Orthorhombic FePtNi2Si5 from first principles

This crystal was built from CoPtNi2Si5 (Imm2; itself made from NiSi2 by substitution) by replacing Co by Fe.

How was it computed?
We optimised the atoms and lattice with plane-wave PBEsol in VASP, keeping the symmetry. For comparison we relaxed it with the machine-learned potential SevenNet-l3i5 and r2SCAN (VASP).

Computing times, on virtual CPUs of a shared AMD EPYC server
Method | k-points | One run
PBEsol (VASP) | 9×9×9 | 4 min on 6 CPUs
r2SCAN (VASP) | 9×9×9 | 5 min on 16 CPUs
SevenNet-l3i5 | n/a | under 1 s on 1 CPU
One run is the wall time to compute the 9-atom cell from scratch, at fixed geometry with those k-points, plus any analysis of its bands, orbitals and charges, which differs between methods.

The density of states is a broadened average over interpolated bands, and can be 20% or more from the value at the Fermi level itself. The spins were started parallel, and another order may lie lower.

Where are the atoms?
The crystal is orthorhombic (Imm2). Its primitive cell in JSON:
{"lattice_angstrom": [[0.0, 3.8069, 0.0], [3.7916, 0.0, 0.0], [-1.8958, 1.9034, -8.2803]], "species": ["Si", "Si", "Si", "Si", "Si", "Fe", "Ni", "Ni", "Pt"], "fractional": [[0.915, 0.585, 0.17], [0.7471, 0.7529, 0.5057], [0.249, 0.251, 0.502], [0.0885, 0.4115, 0.823], [0.5833, 0.9167, 0.8333], [0.3246, 0.6754, 0.3508], [0.0117, 0.9883, 0.9765], [0.6647, 0.3353, 0.6706], [0.416, 0.084, 0.1681]]}

What is known of its stability?
At 0 K, SevenNet-l3i5 finds it unstable against strain.

What does the calculation predict?
Method | Formation energy (eV/atom) | Spin moment per atom (μB) | Volume per atom (Å³) | Density of states at E_F (states/eV per atom)
PBEsol | −0.409 | 0.03 | 13.28 | 0.51
SevenNet-l3i5 | −0.378 | n/a | 13.66 | n/a
r2SCAN | n/a | 0.19 | n/a | 0.38

It has no band gap in PBEsol.